Relaxed structures: In5As4Sb

One point defect at a time was put into In5As4Sb: As vacancy (site 1 of 2); In vacancy (next to 4 As); In interstitial. The perfect cell has 30 atoms. Its lattice was held, and the atoms relaxed.

In5As4Sb (Cm), relaxed in r2SCAN:
{"group": "Cm", "cell": {"a": 7.586, "b": 21.928, "c": 4.386, "beta": 125.32}, "sites": [["As", "4b", 0.001, 0.3969, 0.0011], ["As", "4b", 0.4991, 0.297, 0.9991], ["In", "2a", 0.2776, 0, 0.7776], ["In", "4b", 0.2427, 0.1997, 0.7427], ["In", "4b", 0.2439, 0.3936, 0.7439], ["Sb", "2a", 0.4989, 0.5, 0.9989]]}

In5As4Sb (Cm), relaxed in PBEsol:
{"group": "Cm", "cell": {"a": 7.554, "b": 21.834, "c": 4.37, "beta": 125.34}, "sites": [["As", "4b", 0.0007, 0.2032, 0.0007], ["As", "4b", 0.4988, 0.103, 0.9987], ["In", "2a", 0.2227, 0.5, 0.2227], ["In", "4b", 0.256, 0.1065, 0.2561], ["In", "4b", 0.2574, 0.3005, 0.2575], ["Sb", "2a", 0.0015, 0, 0.0014]]}

In5As4Sb (Cm), relaxed in r2SCAN+D3(BJ)-ATM:
{"group": "Cm", "cell": {"a": 7.555, "b": 21.84, "c": 4.368, "beta": 125.32}, "sites": [["As", "4b", 0.0009, 0.2031, 0.0008], ["As", "4b", 0.4989, 0.1031, 0.9989], ["In", "2a", 0.2222, 0.5, 0.2222], ["In", "4b", 0.256, 0.1065, 0.256], ["In", "4b", 0.2575, 0.3004, 0.2575], ["Sb", "2a", 0.0014, 0, 0.0013]]}

A neutral As vacancy (site 1 of 2) in In5As4Sb (Cm), 30-atom cell, relaxed in r2SCAN:
29
Lattice="-4.3857 0 -6.1896 -8.7714 0 6.1896 -2.1929 10.9638 -3.0948" pbc="T T T"
In -6.493 8.896 -7.516
As -8.803 8.733 -6.176
In -4.411 10.378 -5.482
In -4.409 2.25 -4.676
In -8.759 10.957 -4.738
In -8.835 6.628 -4.574
In -4.323 6.241 -4.318
Sb -6.367 10.924 -3.3
Sb -2.423 10.929 -3.307
As -2.232 2.129 -3.119
As -6.579 2.237 -3.105
As -6.614 6.538 -3.066
As -2.102 6.626 -2.945
As -10.991 6.688 -2.944
In -10.901 4.428 -1.553
In -6.575 8.732 -1.55
In -2.233 4.323 -1.52
In -6.591 4.356 -1.494
In -11.086 8.815 -1.217
As -13.135 4.436 -0.046
As -8.762 4.518 0.038
As -4.406 4.459 0.028
As -8.728 8.788 0.029
Sb -8.782 0.041 0.063
In -4.341 2.26 1.514
In -8.798 2.387 1.605
In -8.724 6.663 1.625
As -6.546 2.281 3.048
In -6.6 0.072 4.543

A neutral As vacancy (site 1 of 2) in In5As4Sb (Cm), 30-atom cell, relaxed in PBEsol:
29
Lattice="-4.3695 0 -6.1615 -8.7391 0 6.1615 -2.1848 10.9171 -3.0807" pbc="T T T"
In -6.514 8.853 -7.562
As -8.76 8.704 -6.133
In -4.448 10.296 -5.461
In -8.733 10.904 -4.672
In -4.395 2.28 -4.616
In -8.761 6.602 -4.538
In -4.273 6.398 -4.424
Sb -6.332 10.903 -3.267
As -2.224 2.104 -3.069
As -6.559 2.218 -3.06
As -6.54 6.523 -3.065
As -10.931 6.606 -2.953
In -2.218 4.311 -1.51
In -10.863 4.371 -1.536
In -6.542 4.353 -1.489
In -6.554 8.7 -1.548
In -11.066 8.68 -1.23
Sb -0.277 0.015 -0.224
As -13.079 4.434 -0.036
As -8.72 4.483 0.032
As -4.375 4.451 0.036
As -8.715 8.74 0.029
Sb -8.784 0.003 0.1
In -4.319 2.269 1.526
In -8.774 2.366 1.61
In -8.68 6.62 1.611
As -6.523 2.245 3.035
As -10.816 6.6 3.219
In -6.597 0.055 4.531

A neutral As vacancy (site 1 of 2) in In5As4Sb (Cm), 30-atom cell, relaxed in r2SCAN+D3(BJ)-ATM:
29
Lattice="-4.3679 0 -6.1649 -8.7358 0 6.1649 -2.184 10.9202 -3.0825" pbc="T T T"
In -6.455 8.869 -7.48
As -8.766 8.699 -6.155
In -4.409 10.315 -5.469
In -4.393 2.243 -4.66
In -8.731 10.911 -4.715
In -8.797 6.606 -4.555
In -4.295 6.246 -4.318
Sb -6.341 10.883 -3.289
Sb -2.428 10.885 -3.3
As -2.226 2.111 -3.104
As -6.554 2.227 -3.09
As -6.58 6.516 -3.06
As -2.088 6.608 -2.928
As -10.942 6.659 -2.93
In -6.561 4.342 -1.491
In -2.225 4.304 -1.517
In -10.854 4.405 -1.546
In -6.549 8.698 -1.546
In -11.05 8.765 -1.197
As -13.08 4.425 -0.048
As -4.387 4.445 0.028
As -8.724 4.5 0.039
As -8.691 8.752 0.03
Sb -8.752 0.031 0.075
In -4.322 2.252 1.506
In -8.763 2.376 1.601
In -8.684 6.637 1.621
As -6.517 2.268 3.035
In -6.577 0.071 4.529

A neutral In vacancy (next to 4 As) in In5As4Sb (Cm), 30-atom cell, spin-polarized, relaxed in r2SCAN:
29
Lattice="-4.3857 0 -6.1896 -8.7714 0 6.1896 -2.1929 10.9638 -3.0948" pbc="T T T"
In -6.539 8.524 -7.727
As -8.771 8.672 -6.217
Sb -4.41 0.008 -6.148
As -4.411 8.495 -6.089
As -4.386 4.733 -6.037
In -4.39 10.873 -4.897
In -8.751 10.937 -4.844
In -4.383 2.466 -4.656
In -8.698 6.569 -4.548
As -6.401 6.507 -3.24
As -2.393 6.499 -3.234
As -6.569 2.268 -3.095
As -2.199 2.27 -3.074
As -10.96 6.506 -3.08
Sb -10.962 10.94 -3.065
Sb -6.563 10.948 -3.073
In -6.573 4.468 -1.557
In -6.573 8.534 -1.564
In -2.11 4.482 -1.504
In -11.033 4.401 -1.432
In -11.014 8.591 -1.442
As -8.772 4.472 0.001
As -4.376 4.468 -0.02
As -8.768 8.672 -0.002
In -8.782 10.948 1.371
In -8.776 2.345 1.587
In -4.376 2.36 1.576
In -8.834 6.571 1.674
As -6.582 2.271 3.111

A neutral In vacancy (next to 4 As) in In5As4Sb (Cm), 30-atom cell, spin-polarized, relaxed in PBEsol:
29
Lattice="-4.3695 0 -6.1615 -8.7391 0 6.1615 -2.1848 10.9171 -3.0807" pbc="T T T"
In -6.465 8.485 -7.674
As -8.732 8.632 -6.207
Sb -4.407 0.005 -6.114
As -4.377 4.81 -5.953
As -4.397 8.323 -5.961
In -4.366 10.775 -4.906
In -8.729 10.886 -4.82
In -4.359 2.481 -4.657
In -8.653 6.547 -4.524
As -6.306 6.484 -3.292
As -2.425 6.479 -3.244
As -6.542 2.26 -3.092
As -2.194 2.25 -3.053
As -10.919 6.487 -3.064
Sb -6.529 10.903 -3.071
Sb -10.927 10.886 -3.043
In -6.551 4.471 -1.575
In -6.549 8.484 -1.578
In -2.076 4.473 -1.496
In -11.02 4.394 -1.407
In -11.02 8.556 -1.403
As -8.74 4.463 -0.01
As -4.36 4.457 -0.035
As -8.737 8.632 -0.018
In -8.759 10.894 1.369
In -8.748 2.341 1.579
In -4.368 2.356 1.568
In -8.811 6.548 1.674
As -6.564 2.268 3.106

A neutral In vacancy (next to 4 As) in In5As4Sb (Cm), 30-atom cell, spin-polarized, relaxed in r2SCAN+D3(BJ)-ATM:
29
Lattice="-4.3679 0 -6.1649 -8.7358 0 6.1649 -2.184 10.9202 -3.0825" pbc="T T T"
In -6.484 8.492 -7.685
As -8.732 8.637 -6.2
Sb -4.399 0.005 -6.122
As -4.371 4.741 -5.996
As -4.394 8.397 -6.011
In -4.368 10.805 -4.897
In -8.722 10.892 -4.825
In -4.362 2.462 -4.647
In -8.659 6.548 -4.526
As -6.347 6.485 -3.253
As -2.397 6.48 -3.228
As -6.542 2.261 -3.086
As -2.192 2.256 -3.059
As -10.916 6.487 -3.068
Sb -6.532 10.906 -3.067
Sb -10.919 10.893 -3.049
In -6.547 4.462 -1.56
In -6.548 8.495 -1.565
In -2.092 4.468 -1.5
In -10.997 4.39 -1.421
In -10.996 8.558 -1.418
As -8.735 4.459 -0.004
As -4.359 4.455 -0.026
As -8.733 8.638 -0.01
In -8.751 10.903 1.367
In -8.742 2.338 1.58
In -4.362 2.353 1.568
In -8.804 6.549 1.669
As -6.557 2.266 3.101

A neutral In interstitial in In5As4Sb (Cm), 30-atom cell, relaxed in r2SCAN:
31
Lattice="-4.3857 0 -6.1896 -8.7714 0 6.1896 -2.1929 10.9638 -3.0948" pbc="T T T"
In -6.568 8.621 -7.711
As -8.76 8.717 -6.231
As -4.411 8.695 -6.181
In -8.761 10.924 -4.795
In -8.724 6.617 -4.643
In -4.383 6.567 -4.612
In -4.596 2.347 -4.446
As -10.974 6.677 -3.227
As -2.206 2.268 -3.084
As -6.566 6.492 -3.121
As -2.213 6.507 -3.09
Sb -2.21 10.949 -3.107
Sb -10.942 10.956 -3.063
Sb -6.574 10.961 -3.086
As -6.722 2.273 -2.967
In -2.212 0.002 -1.727
In -10.928 4.645 -1.622
In -6.531 8.604 -1.564
In -2.199 4.392 -1.486
In -11.029 8.65 -1.504
In -6.585 4.441 -1.45
As -8.777 8.526 -0.149
In -10.962 2.163 0.005
As -13.153 4.438 -0.012
As -8.772 4.432 0.034
As -4.384 4.463 0.013
In -8.737 10.689 1.269
In -4.376 2.338 1.555
In -8.826 6.551 1.581
In -8.575 2.342 1.763
As -6.436 2.248 3.213

A neutral In interstitial in In5As4Sb (Cm), 30-atom cell, relaxed in PBEsol:
31
Lattice="-4.3695 0 -6.1615 -8.7391 0 6.1615 -2.1848 10.9171 -3.0807" pbc="T T T"
In -6.539 8.595 -7.683
As -8.724 8.685 -6.21
As -4.399 8.651 -6.144
In -8.732 10.87 -4.764
In -4.362 6.519 -4.596
In -8.682 6.592 -4.631
In -4.605 2.329 -4.412
As -10.933 6.678 -3.237
As -2.202 2.255 -3.092
As -6.539 6.453 -3.11
As -2.207 6.479 -3.069
Sb -6.546 10.915 -3.072
As -6.723 2.26 -2.933
In -2.198 0.005 -1.725
In -10.888 4.65 -1.639
In -6.5 8.563 -1.567
In -2.18 4.361 -1.485
In -10.996 8.623 -1.492
In -6.57 4.423 -1.429
As -8.742 8.482 -0.161
Sb -8.722 0.008 0.043
Sb -0.011 0 -0.014
In -10.922 2.174 0.018
As -13.089 4.395 -0.018
As -8.76 4.399 0.038
As -4.363 4.444 0.006
In -8.7 10.635 1.27
In -4.364 2.329 1.543
In -8.806 6.519 1.57
In -8.526 2.331 1.775
As -6.395 2.237 3.226

A neutral In interstitial in In5As4Sb (Cm), 30-atom cell, relaxed in r2SCAN+D3(BJ)-ATM:
31
Lattice="-4.3679 0 -6.1649 -8.7358 0 6.1649 -2.184 10.9202 -3.0825" pbc="T T T"
In -6.541 8.588 -7.684
As -8.723 8.684 -6.209
As -4.396 8.659 -6.154
In -8.727 10.88 -4.776
In -4.365 6.536 -4.596
In -8.687 6.593 -4.625
In -4.582 2.337 -4.426
As -10.93 6.659 -3.222
As -2.198 2.258 -3.073
As -6.538 6.462 -3.11
As -2.206 6.479 -3.077
Sb -6.548 10.918 -3.072
Sb -2.199 10.907 -3.097
As -6.7 2.265 -2.951
Sb -10.897 10.916 -3.046
In -2.203 0.003 -1.721
In -10.882 4.636 -1.621
In -6.504 8.567 -1.56
In -2.189 4.372 -1.479
In -10.988 8.618 -1.496
In -6.561 4.424 -1.439
As -8.742 8.486 -0.153
In -10.915 2.158 0.007
As -13.097 4.416 -0.015
As -8.739 4.411 0.037
As -4.366 4.447 0.012
In -8.697 10.642 1.261
In -4.359 2.33 1.547
In -8.795 6.523 1.575
In -8.535 2.333 1.765
As -6.402 2.24 3.208
